Relaxed structures: NiSi

Superlattices of NiSi and CoSi were built with (010) interfaces. Each has n planes of Ni and then n of Co, and n was varied. Each stands free: its atoms and lattice relaxed, so the two kinds of layer share one in-plane lattice. The two pure crystals are given unstrained, in the same structure.

NiSi (Pmmn), relaxed in PBEsol:
{"group": "Pmmn", "origin": 2, "cell": {"a": 2.964, "b": 3.264, "c": 4.673}, "sites": [["Ni", "2a", 0.25, 0.25, 0.8433], ["Si", "2a", 0.25, 0.25, 0.3424]]}

CoNiSi2 (Pmm2), 1 + 1 superlattice, spin-polarized, relaxed in PBEsol:
{"group": "Pmm2", "cell": {"a": 2.85, "b": 3.306, "c": 4.703}, "sites": [["Co", "1a", 0, 0, 0.8375], ["Ni", "1d", 0.5, 0.5, 0.1608], ["Si", "1a", 0, 0, 0.3411], ["Si", "1d", 0.5, 0.5, 0.6606]]}

CoNiSi2 (P21/m), 2 + 2 superlattice, spin-polarized, relaxed in PBEsol:
{"group": "P2_1/m", "cell": {"a": 4.704, "b": 2.848, "c": 6.618, "beta": 90.1}, "sites": [["Co", "2e", 0.1632, 0.75, 0.871], ["Ni", "2e", 0.1598, 0.75, 0.3787], ["Si", "2e", 0.3371, 0.25, 0.1202], ["Si", "2e", 0.3438, 0.25, 0.6288]]}

CoNiSi2 (Pmm2), 3 + 3 superlattice, spin-polarized, relaxed in PBEsol:
{"group": "Pmm2", "cell": {"a": 2.831, "b": 9.99, "c": 4.702}, "sites": [["Co", "1d", 0.5, 0.5, 0.1629], ["Co", "2g", 0, 0.331, 0.837], ["Ni", "1a", 0, 0, 0.8412], ["Ni", "2h", 0.5, 0.1642, 0.16], ["Si", "1a", 0, 0, 0.3433], ["Si", "1d", 0.5, 0.5, 0.6625], ["Si", "2g", 0, 0.337, 0.3394], ["Si", "2h", 0.5, 0.1699, 0.6586]]}

CoNiSi2 (P21/m), 4 + 4 superlattice, spin-polarized, relaxed in PBEsol:
{"group": "P2_1/m", "cell": {"a": 4.707, "b": 2.823, "c": 13.34, "beta": 90.02}, "sites": [["Co", "2e", 0.1629, 0.75, 0.062], ["Co", "2e", 0.1639, 0.75, 0.8112], ["Ni", "2e", 0.1591, 0.75, 0.5621], ["Ni", "2e", 0.1597, 0.75, 0.3144], ["Si", "2e", 0.3381, 0.25, 0.1843], ["Si", "2e", 0.3403, 0.25, 0.9375], ["Si", "2e", 0.3412, 0.25, 0.6905], ["Si", "2e", 0.3418, 0.25, 0.437]]}

CoSi (Pmmn), spin-polarized, relaxed in PBEsol:
{"group": "Pmmn", "origin": 2, "cell": {"a": 2.704, "b": 3.392, "c": 4.742}, "sites": [["Co", "2a", 0.25, 0.25, 0.8351], ["Si", "2a", 0.25, 0.25, 0.3395]]}
